Relaxed structures: NbW4

Films of NbW4 with (0001) faces were cut to different thicknesses. Each has the bulk's composition, and bare surfaces. Indices refer to the conventional cell of the ordered crystal (R-3m). On the cubic axes of the simpler crystal in which Nb and W aren't told apart, (0001) is of the type {111}. The in-plane lattice was held at the bulk's, and all atoms relaxed.

The (0001) surface of NbW4 (R-3m), 4.6 Å film, relaxed in PBE (VASP):
5
Lattice="4.5313 0 0 -2.2657 3.9243 0 0 0 16.6708" pbc="T T F"
W 0 0 6.749
W 0 2.616 7.477
Nb 2.266 1.308 8.335
W 0 0 9.193
W 0 2.616 9.922

The (0001) surface of NbW4 (R-3m), 9.3 Å film, relaxed in PBE (VASP):
10
Lattice="4.5313 0 0 -2.2657 3.9243 0 0 0 21.298" pbc="T T F"
W 0 0 6.76
W 0 2.616 7.463
Nb 2.266 1.308 8.203
W 0 0 9.284
W 0 2.616 10.132
W 2.266 1.308 11.165
W 0 0 12.014
Nb 0 2.616 13.095
W 2.266 1.308 13.835
W 0 0 14.538

The (0001) surface of NbW4 (R-3m), 13.9 Å film, relaxed in PBE (VASP):
15
Lattice="4.5313 0 0 -2.2657 3.9243 0 0 0 25.9251" pbc="T T F"
W 0 0 6.765
W 0 2.616 7.464
Nb 2.266 1.308 8.213
W 0 0 9.282
W 0 2.616 10.148
W 2.266 1.308 11.129
W 0 0 12.037
Nb 0 2.616 12.963
W 2.266 1.308 13.888
W 0 0 14.796
W 0 2.616 15.777
W 2.266 1.308 16.643
Nb 0 0 17.712
W 0 2.616 18.461
W 2.266 1.308 19.16
